Trigonal Mg3Cu5S7Se from first principles

Mg3Cu5S7Se was modelled from Mg3Zn5S7Se (P3m1; itself made from ZnS by substitution) by replacing Zn by Cu.

The geometry is from PBEsol (GPAW, 550 eV cutoff) under symmetry constraints. Values from the machine-learned potential MACE-MPA-0 follow a separate relaxation.

Computing times, on virtual CPUs of a shared server
Method | k-points | One run
PBEsol (GPAW) | 9×9×1 | 2.5 min on 8 CPUs
MACE-MPA-0 | n/a | under 1 s on 1 CPU
One run is the wall time to compute the 16-atom cell from scratch, at fixed geometry with those k-points, plus any analysis of its bands, orbitals and charges, which differs between methods.

The density of states is a broadened average over interpolated bands, and can be 20% or more from the value at the Fermi level itself. The formation energy's elemental references include the S8 molecule.

Property | Method and value
Formation energy (eV/atom) | PBEsol gives −0.594, MACE-MPA-0 gives −0.582
Volume per atom (Å³) | PBEsol gives 19.29, MACE-MPA-0 gives 20.36
Bulk modulus (GPa) | MACE-MPA-0 gives 60
Density of states within 0.4 eV of E_F (states/eV per atom) | PBEsol gives 0.56

It has no band gap in PBEsol, and the states at the Fermi level are mainly Cu d and S p.

At 0 K, MACE-MPA-0 finds no imaginary vibration in a supercell of 64 atoms.

The crystal is trigonal (P3m1). Its primitive cell in fractional coordinates:
a, b, c = 3.773, 3.773, 25.041 Å; α, β, γ = 90°, 90°, 120°
Mg 0.6667 0.3333 0.1259
Mg 0.3333 0.6667 0.2619
Mg 0.3333 0.6667 0.746
S 0 0 0.4757
S 0.6667 0.3333 0.2227
S 0.3333 0.6667 0.3596
S 0.3333 0.6667 0.0869
S 0.6667 0.3333 0.7077
S 0.3333 0.6667 0.8443
S 0.3333 0.6667 0.5906
Cu 0 0 0.3841
Cu 0.3333 0.6667 0.9985
Cu 0 0 0.8657
Cu 0.6667 0.3333 0.6176
Cu 0.3333 0.6667 0.5017
Se 0 0 0.961